Relaxed structures: BaPd2SbBi

Biaxial strain was applied to BaPd2SbBi in the (001) plane. Positive strain is tensile. Indices refer to the conventional cell of the ordered crystal (Pmm2). On the tetragonal axes of the simpler crystal in which Sb and Bi aren't told apart, (001) is of the type {001}. The atoms and the rest of the lattice relaxed, so that the only stress is the imposed one.

BaPd2SbBi (Pmm2), -2.4% biaxial strain in the (001) plane, relaxed in PBE:
{"group": "Pmm2", "cell": {"a": 4.752, "b": 4.761, "c": 11.278}, "sites": [["Ba", "1b", 0, 0.5, 0.2415], ["Ba", "1c", 0.5, 0, 0.7578], ["Bi", "1a", 0, 0, 0.4979], ["Bi", "1b", 0, 0.5, 0.8758], ["Pd", "1a", 0, 0, 0.0071], ["Pd", "1b", 0, 0.5, 0.6261], ["Pd", "1c", 0.5, 0, 0.3647], ["Pd", "1d", 0.5, 0.5, 0.0072], ["Sb", "1c", 0.5, 0, 0.1239], ["Sb", "1d", 0.5, 0.5, 0.4981]]}

BaPd2SbBi (Pmm2), -1.2% biaxial strain in the (001) plane, relaxed in PBE:
{"group": "Pmm2", "cell": {"a": 4.81, "b": 4.82, "c": 11.121}, "sites": [["Ba", "1b", 0, 0.5, 0.2414], ["Ba", "1c", 0.5, 0, 0.7584], ["Bi", "1a", 0, 0, 0.498], ["Bi", "1b", 0, 0.5, 0.8765], ["Pd", "1a", 0, 0, 0.0071], ["Pd", "1b", 0, 0.5, 0.6235], ["Pd", "1c", 0.5, 0, 0.367], ["Pd", "1d", 0.5, 0.5, 0.0072], ["Sb", "1c", 0.5, 0, 0.1229], ["Sb", "1d", 0.5, 0.5, 0.4981]]}

BaPd2SbBi (Pmm2), +1.2% biaxial strain in the (001) plane, relaxed in PBE:
{"group": "Pmm2", "cell": {"a": 4.927, "b": 4.937, "c": 10.822}, "sites": [["Ba", "1b", 0, 0.5, 0.2418], ["Ba", "1c", 0.5, 0, 0.7585], ["Bi", "1a", 0, 0, 0.4981], ["Bi", "1b", 0, 0.5, 0.878], ["Pd", "1a", 0, 0, 0.0071], ["Pd", "1b", 0, 0.5, 0.6187], ["Pd", "1c", 0.5, 0, 0.3716], ["Pd", "1d", 0.5, 0.5, 0.0073], ["Sb", "1c", 0.5, 0, 0.1209], ["Sb", "1d", 0.5, 0.5, 0.498]]}

BaPd2SbBi (Pmm2), +2.4% biaxial strain in the (001) plane, relaxed in PBE:
{"group": "Pmm2", "cell": {"a": 4.985, "b": 4.995, "c": 10.681}, "sites": [["Ba", "1b", 0, 0.5, 0.2423], ["Ba", "1c", 0.5, 0, 0.7582], ["Bi", "1a", 0, 0, 0.4981], ["Bi", "1b", 0, 0.5, 0.8789], ["Pd", "1a", 0, 0, 0.0072], ["Pd", "1b", 0, 0.5, 0.6164], ["Pd", "1c", 0.5, 0, 0.3738], ["Pd", "1d", 0.5, 0.5, 0.0073], ["Sb", "1c", 0.5, 0, 0.1197], ["Sb", "1d", 0.5, 0.5, 0.4981]]}

BaPd2SbBi (Pmm2), +2.4% biaxial strain in the (001) plane, other dimensions held, relaxed in PBE:
{"group": "Pmm2", "cell": {"a": 4.985, "b": 4.995, "c": 10.969}, "sites": [["Ba", "1b", 0, 0.5, 0.2411], ["Ba", "1c", 0.5, 0, 0.7593], ["Bi", "1a", 0, 0, 0.498], ["Bi", "1b", 0, 0.5, 0.879], ["Pd", "1a", 0, 0, 0.0075], ["Pd", "1b", 0, 0.5, 0.6173], ["Pd", "1c", 0.5, 0, 0.3721], ["Pd", "1d", 0.5, 0.5, 0.0076], ["Sb", "1c", 0.5, 0, 0.1202], ["Sb", "1d", 0.5, 0.5, 0.498]]}
